Relaxed structures: KNbSe2

Biaxial strain was applied to KNbSe2 in the (0001) plane. Positive strain is tensile. The atoms and the rest of the lattice relaxed, so that the only stress is the imposed one.

KNbSe2 (P63/mmc), relaxed in PBE (VASP):
{"group": "P6_3/mmc", "cell": {"a": 3.625, "c": 16.354}, "sites": [["K", "2a", 0, 0, 0], ["Nb", "2b", 0, 0, 0.25], ["Se", "4f", "1/3", "2/3", 0.1507]]}

KNbSe2 (P63/mmc), -1% biaxial strain in the (0001) plane, relaxed in PBE (VASP):
{"group": "P6_3/mmc", "cell": {"a": 3.589, "c": 16.43}, "sites": [["K", "2a", 0, 0, 0], ["Nb", "2b", 0, 0, 0.25], ["Se", "4f", "1/3", "2/3", 0.1505]]}

KNbSe2 (P63/mmc), -2% biaxial strain in the (0001) plane, relaxed in PBE (VASP):
{"group": "P6_3/mmc", "cell": {"a": 3.553, "c": 16.509}, "sites": [["K", "2a", 0, 0, 0], ["Nb", "2b", 0, 0, 0.25], ["Se", "4f", "1/3", "2/3", 0.1503]]}

KNbSe2 (P63/mmc), -3% biaxial strain in the (0001) plane, relaxed in PBE (VASP):
{"group": "P6_3/mmc", "cell": {"a": 3.516, "c": 16.59}, "sites": [["K", "2a", 0, 0, 0], ["Nb", "2b", 0, 0, 0.25], ["Se", "4f", "1/3", "2/3", 0.15]]}

KNbSe2 (P63/mmc), -3% biaxial strain in the (0001) plane, other dimensions held, relaxed in PBE (VASP):
{"group": "P6_3/mmc", "cell": {"a": 3.516, "c": 16.354}, "sites": [["K", "2a", 0, 0, 0], ["Nb", "2b", 0, 0, 0.25], ["Se", "4f", "1/3", "2/3", 0.1491]]}
